Relaxed structures: Ni8CO

One point defect at a time was put into Ni8CO: O vacancy; B interstitial. The perfect cell has 40 atoms. Its lattice was held, and the atoms relaxed.

A neutral O vacancy in Ni8CO (P4/mmm), 40-atom cell, spin-polarized, relaxed in PBEsol:
{"group": "I4/mmm", "cell": {"a": 7.399, "c": 14.766}, "sites": [["C", "4d", 0, 0.5, 0.25], ["C", "4e", 0, 0, 0.2572], ["Ni", "4e", 0, 0, 0.1313], ["Ni", "4e", 0, 0, 0.3802], ["Ni", "8g", 0, 0.5, 0.1287], ["Ni", "8i", 0, 0.2515, 0], ["Ni", "8j", 0, 0.2325, 0.5], ["Ni", "16m", 0.2448, 0.2448, 0.3789], ["Ni", "16n", 0, 0.2488, 0.2466], ["O", "2a", 0, 0, 0], ["O", "4c", 0, 0.5, 0]]}

A neutral B interstitial in Ni8CO (P4/mmm), 40-atom cell, spin-polarized, relaxed in PBEsol:
41
Lattice="0 7.3992 0 -7.3992 0 0 3.6996 3.6996 7.3828" pbc="T T T"
Ni -1.757 0 0
Ni -3.656 1.713 0
Ni -7.356 1.805 0
C -5.518 1.832 0
C -1.795 1.837 0
Ni -5.646 3.696 0
B -3.653 3.702 0
Ni -1.664 3.701 0
Ni -7.352 5.595 0
C -5.516 5.559 0
C -1.791 5.563 0
Ni -3.653 5.691 0
Ni -5.554 7.396 0
Ni -5.516 1.838 1.783
Ni -1.795 1.84 1.783
Ni -5.514 5.559 1.783
Ni -1.793 5.561 1.784
Ni -3.655 3.701 1.897
Ni 0.044 3.7 1.907
Ni -3.654 7.4 1.905
Ni 0.045 7.399 1.895
O -5.504 1.85 3.691
O -1.804 1.85 3.691
Ni 0.045 1.852 3.685
Ni -5.506 3.7 3.696
Ni -1.802 3.7 3.698
O -5.504 5.549 3.691
O -1.804 5.549 3.692
Ni 0.045 5.548 3.687
Ni -3.654 5.552 3.697
Ni -5.502 7.399 3.685
Ni -1.807 7.399 3.686
Ni -3.654 9.247 3.696
Ni -3.655 3.699 5.488
Ni 0.046 3.701 5.478
Ni -3.655 7.4 5.476
Ni 0.045 7.4 5.486
Ni -1.816 5.538 5.599
Ni 1.905 5.54 5.6
Ni -1.814 9.258 5.6
Ni 1.907 9.261 5.599
